Relaxed structures: NaTlO2

In NaTlO2, one O atom in 14 was replaced by N or Cl. All runs used one cell of 28 atoms, in which the atoms and the lattice relaxed.

N substituting for O in NaTlO2 (R-3m), 1 in 14, spin-polarized, relaxed in r2SCAN (VASP):
{"group": "R3", "cell": {"a": 8.963, "c": 16.329}, "sites": [["N", "3a", 0, 0, 0.4056], ["Na", "3a", 0, 0, 0.6424], ["Na", "9b", 0.0504, 0.248, 0.309], ["Na", "9b", 0.1426, 0.7128, 0.6427], ["O", "3a", 0, 0, 0.8853], ["O", "9b", 0.0431, 0.2345, 0.0669], ["O", "9b", 0.0489, 0.2408, 0.5525], ["O", "9b", 0.1409, 0.7112, 0.8854], ["O", "9b", 0.1435, 0.711, 0.4], ["Tl", "3a", 0, 0, 0.1426], ["Tl", "9b", 0.0468, 0.2371, 0.8092], ["Tl", "9b", 0.1406, 0.7153, 0.1423]]}

N substituting for O in NaTlO2 (R-3m), 1 in 14, spin-polarized, relaxed in PBE (VASP):
{"group": "R3", "cell": {"a": 9.082, "c": 16.687}, "sites": [["N", "3a", 0, 0, 0.4496], ["Na", "3a", 0, 0, 0.2146], ["Na", "9b", 0.046, 0.8089, 0.881], ["Na", "9b", 0.1357, 0.4197, 0.215], ["O", "3a", 0, 0, 0.9725], ["O", "9b", 0.043, 0.8064, 0.6396], ["O", "9b", 0.0447, 0.8101, 0.1232], ["O", "9b", 0.1402, 0.4244, 0.9713], ["O", "9b", 0.1416, 0.432, 0.4564], ["Tl", "3a", 0, 0, 0.7151], ["Tl", "9b", 0.0486, 0.808, 0.3813], ["Tl", "9b", 0.1434, 0.4297, 0.7149]]}

Cl substituting for O in NaTlO2 (R-3m), 1 in 14, relaxed in r2SCAN (VASP):
{"group": "R3", "cell": {"a": 9.078, "c": 16.71}, "sites": [["Cl", "3a", 0, 0, 0.5176], ["Na", "3a", 0, 0, 0.7848], ["Na", "9b", 0.0486, 0.2723, 0.4484], ["Na", "9b", 0.1383, 0.702, 0.7891], ["O", "3a", 0, 0, 0.0273], ["O", "9b", 0.0494, 0.2378, 0.2146], ["O", "9b", 0.0501, 0.2308, 0.6906], ["O", "9b", 0.1411, 0.7125, 0.5439], ["O", "9b", 0.1514, 0.7293, 0.0294], ["Tl", "3a", 0, 0, 0.2914], ["Tl", "9b", 0.0418, 0.2337, 0.9513], ["Tl", "9b", 0.128, 0.7171, 0.2923]]}

Cl substituting for O in NaTlO2 (R-3m), 1 in 14, relaxed in PBE (VASP):
{"group": "R3", "cell": {"a": 9.201, "c": 17.058}, "sites": [["Cl", "3a", 0, 0, 0.4822], ["Na", "3a", 0, 0, 0.2153], ["Na", "9b", 0.0338, 0.8037, 0.8778], ["Na", "9b", 0.1095, 0.3949, 0.2181], ["O", "3a", 0, 0, 0.9731], ["O", "9b", 0.0458, 0.8079, 0.1218], ["O", "9b", 0.0623, 0.8178, 0.6381], ["O", "9b", 0.1453, 0.4287, 0.4515], ["O", "9b", 0.1522, 0.4362, 0.9766], ["Tl", "3a", 0, 0, 0.709], ["Tl", "9b", 0.0501, 0.7944, 0.3746], ["Tl", "9b", 0.1413, 0.4328, 0.7151]]}
